Relaxed structures: Hf2Nb2CN2

In Hf2Nb2CN2, one C atom in 5 was replaced by B or P. All runs used one cell of 35 atoms, in which the atoms and the lattice relaxed.

Hf2Nb2CN2 (C2), relaxed in r2SCAN (our DFT code):
{"group": "C2", "cell": {"a": 6.341, "b": 8.952, "c": 4.444, "beta": 134.49}, "sites": [["C", "2b", 0, 0.7493, 0.5], ["Hf", "2a", 0, 0.2413, 0], ["Hf", "2b", 0, 0.4992, 0.5], ["N", "2a", 0, 0.004, 0], ["N", "2b", 0, 0.2466, 0.5], ["Nb", "2a", 0, 0.7621, 0], ["Nb", "2b", 0, 0.9974, 0.5]]}

Hf2Nb2CN2 (started in C2), relaxed in PBEsol (our DFT code) (doubtful: it relaxed to a cell whose proportions differ from the given one's by over 8%):
{"group": "Imm2", "cell": {"a": 4.413, "b": 4.49, "c": 8.909}, "sites": [["C", "2b", 0, 0.5, 0.7501], ["Hf", "2a", 0, 0, 0.7595], ["Hf", "2b", 0, 0.5, 0.0009], ["N", "2a", 0, 0, 0.9971], ["N", "2b", 0, 0.5, 0.2534], ["Nb", "2a", 0, 0, 0.2369], ["Nb", "2b", 0, 0.5, 0.5021]]}

Hf2Nb2CN2 (C2), relaxed in OFR2 (VASP):
{"group": "C2", "cell": {"a": 6.31, "b": 8.918, "c": 4.424, "beta": 134.51}, "sites": [["C", "2b", 0, 0.7491, 0.5], ["Hf", "2a", 0, 0.2413, 0], ["Hf", "2b", 0, 0.4988, 0.5], ["N", "2a", 0, 0.0039, 0], ["N", "2b", 0, 0.2469, 0.5], ["Nb", "2a", 0, 0.7621, 0], ["Nb", "2b", 0, 0.998, 0.5]]}

Hf2Nb2CN2 (C2), relaxed in HSE06 (our DFT code):
{"group": "C2", "cell": {"a": 6.323, "b": 8.919, "c": 4.427, "beta": 134.43}, "sites": [["C", "2b", 0, 0.7501, 0.5], ["Hf", "2a", 0, 0.2408, 0], ["Hf", "2b", 0, 0.4991, 0.5], ["N", "2a", 0, 0.0039, 0], ["N", "2b", 0, 0.2454, 0.5], ["Nb", "2a", 0, 0.7632, 0], ["Nb", "2b", 0, 0.9975, 0.5]]}

B substituting for C in Hf2Nb2CN2 (C2), 1 in 5, relaxed in r2SCAN (our DFT code):
35
Lattice="2.2673 -6.6715 4.4908 -2.2673 6.6715 4.4908 -6.8013 -2.2236 -4.4908" pbc="T T T"
B -6.801 0 -2.267
N -4.527 -2.228 -2.216
Nb -4.534 -6.671 -0.025
Hf -2.278 -4.455 0.012
N -4.536 -4.439 -0.038
Nb -4.536 -2.212 0.026
Hf -6.801 0 0.041
N -4.525 0.004 -0.027
Hf -2.256 0.007 0.012
Nb -4.543 2.222 0.031
Nb -0.011 -4.452 2.132
Nb -4.53 -4.447 2.126
Nb -4.523 0.005 2.132
Nb -0.004 -0.001 2.126
Nb -4.534 4.448 2.125
Hf -2.241 -6.675 2.339
N -2.257 -4.444 2.274
Hf -6.797 -2.234 2.325
C -4.531 -2.215 2.25
Hf -2.267 -2.224 2.33
C -0.004 -2.233 2.25
N -6.801 0 2.274
N -2.277 -0.004 2.274
Hf -6.806 2.234 2.325
C -4.541 2.228 2.259
Hf -2.293 2.228 2.339
Hf -4.536 -2.218 4.493
N -2.267 -2.224 4.454
Hf 0.002 -2.23 4.493
Nb -2.258 0.002 4.522
N -2.276 2.22 4.464
Nb -2.265 4.436 4.517
N -0.007 -2.22 6.766
C -2.261 -0.004 6.75
N 0.002 -0.008 8.944

B substituting for C in Hf2Nb2CN2 (C2), 1 in 5, relaxed in PBEsol (our DFT code) (doubtful: it relaxed to a cell whose proportions differ from the given one's by over 8%):
35
Lattice="2.2498 -6.627 4.469 -2.2498 6.627 4.469 -6.7482 -2.2086 -4.469" pbc="T T T"
B -6.748 0 -2.259
N -4.493 -2.211 -2.205
Nb -4.499 -6.627 -0.031
N -4.501 -4.411 -0.027
Hf -2.26 -4.426 0.013
Nb -4.501 -2.198 0.02
Hf -6.748 0 0.043
N -4.492 0.004 -0.019
Hf -2.239 0.008 0.013
Nb -4.51 2.208 0.025
Nb -4.495 -4.406 2.11
Nb -0.012 -4.422 2.113
Nb -4.487 0.004 2.113
Nb -0.004 -0.012 2.11
Nb -4.499 4.418 2.11
C -4.496 -2.198 2.235
C -0.003 -2.22 2.235
C -4.506 2.212 2.243
Hf -2.22 -6.63 2.333
N -2.242 -4.415 2.263
Hf -2.249 -2.209 2.326
N -6.748 0 2.262
N -2.257 -0.003 2.263
Hf -6.752 2.219 2.321
Hf -2.279 2.213 2.333
N -2.249 -2.209 4.443
Hf -4.5 -2.2 4.474
Hf 0.001 -2.218 4.474
Nb -2.238 0.001 4.494
N -2.256 2.205 4.45
Nb -2.247 4.407 4.489
N -0.005 -2.206 6.733
C -2.242 -0.003 6.712
Hf 0.004 -0.01 6.79
N 0.003 -0.006 8.911

B substituting for C in Hf2Nb2CN2 (C2), 1 in 5, relaxed in OFR2 (VASP):
35
Lattice="2.2554 -6.6425 4.4736 -2.2554 6.6425 4.4736 -6.7652 -2.2138 -4.4736" pbc="T T T"
B -6.765 0 -2.258
N -4.504 -2.218 -2.209
Nb -4.51 -6.642 -0.028
N -4.512 -4.421 -0.036
Hf -2.266 -4.436 0.016
Nb -4.512 -2.203 0.02
Hf -6.765 0 0.043
N -4.502 0.004 -0.026
Hf -2.244 0.008 0.016
Nb -4.52 2.213 0.025
Nb -4.506 -4.424 2.119
Nb -0.011 -4.432 2.123
Nb -4.499 0.004 2.123
Nb -0.004 -0.004 2.119
Nb -4.51 4.429 2.117
C -4.507 -2.204 2.244
C -0.003 -2.224 2.244
Hf -2.227 -6.646 2.329
N -2.246 -4.425 2.263
Hf -6.761 -2.223 2.317
Hf -2.255 -2.214 2.322
N -6.765 0 2.263
N -2.264 -0.004 2.263
Hf -6.77 2.224 2.317
C -4.518 2.218 2.253
Hf -2.283 2.218 2.329
N -2.255 -2.214 4.439
N -2.264 2.211 4.447
Hf -4.511 -2.208 4.481
Hf 0.001 -2.22 4.481
Nb -2.246 0.002 4.499
Nb -2.253 4.418 4.494
N -0.006 -2.211 6.738
C -2.248 -0.003 6.726
N 0.003 -0.007 8.911

B substituting for C in Hf2Nb2CN2 (C2), 1 in 5, relaxed in HSE06 (our DFT code):
35
Lattice="2.2649 -6.6452 4.4732 -2.2649 6.6452 4.4732 -6.7931 -2.2145 -4.4732" pbc="T T T"
B -6.793 0 -2.264
N -4.521 -2.219 -2.196
Nb -4.528 -6.645 -0.027
N -4.53 -4.421 -0.036
Hf -2.274 -4.436 0.013
Nb -4.529 -2.201 0.025
Hf -6.793 0 0.042
N -4.521 0.006 -0.026
Hf -2.255 0.007 0.013
Nb -4.538 2.214 0.03
Nb -4.524 -4.426 2.108
Nb -0.011 -4.434 2.114
Nb -4.518 0.004 2.114
Nb -0.005 -0.004 2.108
Nb -4.529 4.43 2.107
C -4.525 -2.206 2.235
C -0.004 -2.224 2.235
C -4.535 2.219 2.244
Hf -2.238 -6.649 2.333
N -2.253 -4.426 2.276
Hf -6.789 -2.225 2.322
Hf -2.264 -2.215 2.326
N -6.793 0 2.277
N -2.275 -0.003 2.276
Hf -6.798 2.226 2.322
Hf -2.291 2.219 2.333
N -2.264 -2.215 4.439
N -2.273 2.21 4.447
Hf -4.531 -2.21 4.476
Hf 0.002 -2.219 4.476
Nb -2.256 0.002 4.504
Nb -2.264 4.417 4.498
C -2.258 -0.004 6.717
N -0.007 -2.211 6.751
N 0.001 -0.009 8.91

P substituting for C in Hf2Nb2CN2 (C2), 1 in 5, relaxed in r2SCAN (our DFT code):
35
Lattice="2.2799 -6.7264 4.5206 -2.2799 6.7264 4.5206 -6.8429 -2.2432 -4.5206" pbc="T T T"
P -6.843 -0.001 -2.295
N -4.568 -2.236 -2.238
Nb -4.563 -6.727 -0.142
N -4.576 -4.462 -0.067
Hf -2.319 -4.501 0.017
Nb -4.552 -2.229 0.019
N -4.541 0.012 -0.007
Hf -2.243 0.016 0.017
Nb -4.6 2.256 0.046
Hf -6.843 -0.001 0.114
Nb -0.033 -4.472 2.143
Nb -4.538 -4.303 2.098
Nb -0.024 -0.182 2.098
Nb -4.53 -0.013 2.143
Nb -4.561 4.484 2.148
N -2.284 -4.486 2.294
C -0.008 -2.305 2.281
C -4.554 -2.18 2.281
N -6.843 -0.001 2.269
N -2.278 0.001 2.294
C -4.609 2.243 2.274
Hf -6.852 2.269 2.333
Hf -2.136 -6.728 2.395
Hf -2.281 -2.243 2.358
Hf -2.426 2.243 2.395
N -6.829 -2.267 4.453
Hf 0.002 -2.296 4.541
Hf -4.564 -2.189 4.541
N -2.281 -2.243 4.493
N -2.302 2.229 4.514
Nb -2.29 4.47 4.54
Nb -2.242 -0.015 4.567
N 0.006 -2.249 6.803
C -2.233 -0.002 6.795
Hf 0.009 -0.028 6.854

P substituting for C in Hf2Nb2CN2 (C2), 1 in 5, relaxed in PBEsol (our DFT code) (doubtful: it relaxed to a cell whose proportions differ from the given one's by over 8%):
35
Lattice="2.2634 -6.6789 4.4967 -2.2634 6.6789 4.4967 -6.792 -2.227 -4.4967" pbc="T T T"
P -6.792 -0.001 -2.283
N -4.533 -2.22 -2.225
Nb -4.528 -6.68 -0.138
N -4.541 -4.43 -0.054
Hf -2.299 -4.471 0.019
Nb -4.522 -2.21 0.012
N -4.509 0.012 0.001
Hf -2.23 0.018 0.019
Nb -4.566 2.237 0.037
Hf -6.792 -0.001 0.114
Nb -0.03 -4.449 2.125
Nb -4.51 -4.277 2.083
Nb -0.018 -0.177 2.083
Nb -4.498 -0.004 2.125
Nb -4.528 4.452 2.127
N -2.269 -4.453 2.283
Hf -6.78 -2.251 2.33
C -0.008 -2.289 2.26
C -4.52 -2.164 2.26
N -6.792 -0.001 2.259
N -2.259 0 2.283
Hf -6.804 2.25 2.33
C -4.579 2.23 2.256
Hf -2.118 -6.68 2.386
Hf -2.264 -2.227 2.351
Hf -2.41 2.227 2.386
N -6.779 -2.25 4.442
Hf 0.001 -2.28 4.517
Hf -4.529 -2.174 4.517
N -2.264 -2.227 4.479
Nb -2.226 -0.011 4.533
N -2.283 2.214 4.498
Nb -2.27 4.436 4.509
N 0.005 -2.233 6.769
C -2.213 -0.004 6.753

P substituting for C in Hf2Nb2CN2 (C2), 1 in 5, relaxed in OFR2 (VASP):
35
Lattice="2.2682 -6.696 4.5027 -2.2682 6.696 4.5027 -6.8072 -2.2329 -4.5027" pbc="T T T"
P -6.807 -0.001 -2.286
N -4.545 -2.225 -2.231
Nb -4.539 -6.697 -0.14
N -4.553 -4.443 -0.064
Hf -2.306 -4.481 0.021
Nb -4.529 -2.218 0.013
N -4.518 0.012 -0.006
Hf -2.233 0.016 0.021
Nb -4.577 2.245 0.039
Hf -6.807 -0.001 0.115
Nb -0.03 -4.457 2.135
Nb -4.517 -4.284 2.091
Nb -0.022 -0.18 2.091
Nb -4.508 -0.008 2.135
Nb -4.537 4.464 2.139
N -2.273 -4.466 2.284
Hf -6.795 -2.258 2.325
C -0.008 -2.296 2.274
C -4.53 -2.169 2.274
Hf -2.269 -2.232 2.348
N -6.807 -0.001 2.258
N -2.265 0.001 2.284
C -4.589 2.234 2.267
Hf -6.819 2.256 2.325
Hf -2.123 -6.697 2.385
Hf -2.415 2.232 2.385
N -6.793 -2.254 4.438
Hf 0.001 -2.285 4.527
Hf -4.539 -2.179 4.527
N -2.269 -2.232 4.477
Nb -2.23 -0.014 4.542
N -2.288 2.219 4.497
Nb -2.278 4.45 4.515
N 0.007 -2.24 6.775
C -2.217 -0.003 6.769

P substituting for C in Hf2Nb2CN2 (C2), 1 in 5, relaxed in HSE06 (our DFT code):
35
Lattice="2.2753 -6.701 4.5037 -2.2753 6.701 4.5037 -6.8307 -2.2353 -4.5037" pbc="T T T"
P -6.83 -0.001 -2.29
N -4.559 -2.226 -2.22
Nb -4.555 -6.702 -0.143
N -4.568 -4.437 -0.066
Hf -2.319 -4.489 0.017
Nb -4.545 -2.219 0.019
N -4.531 0.012 -0.004
Hf -2.235 0.021 0.017
Nb -4.592 2.248 0.047
Hf -6.83 -0.001 0.113
Nb -0.034 -4.453 2.125
Nb -4.528 -4.286 2.082
Nb -0.026 -0.182 2.082
Nb -4.52 -0.016 2.125
Nb -4.553 4.467 2.125
N -2.28 -4.469 2.297
C -0.008 -2.296 2.263
C -4.547 -2.173 2.263
N -6.83 -0.001 2.271
N -2.275 0 2.297
C -4.6 2.234 2.257
Hf -6.841 2.262 2.329
Hf -2.135 -6.701 2.392
Hf -2.277 -2.234 2.355
Hf -2.419 2.232 2.392
N -6.817 -2.266 4.438
Hf 0.005 -2.293 4.525
Hf -4.56 -2.176 4.525
N -2.277 -2.234 4.478
N -2.299 2.22 4.5
Nb -2.284 4.451 4.523
Nb -2.238 -0.016 4.551
N 0.004 -2.242 6.788
C -2.23 -0.001 6.761
Hf 0.011 -0.03 6.833
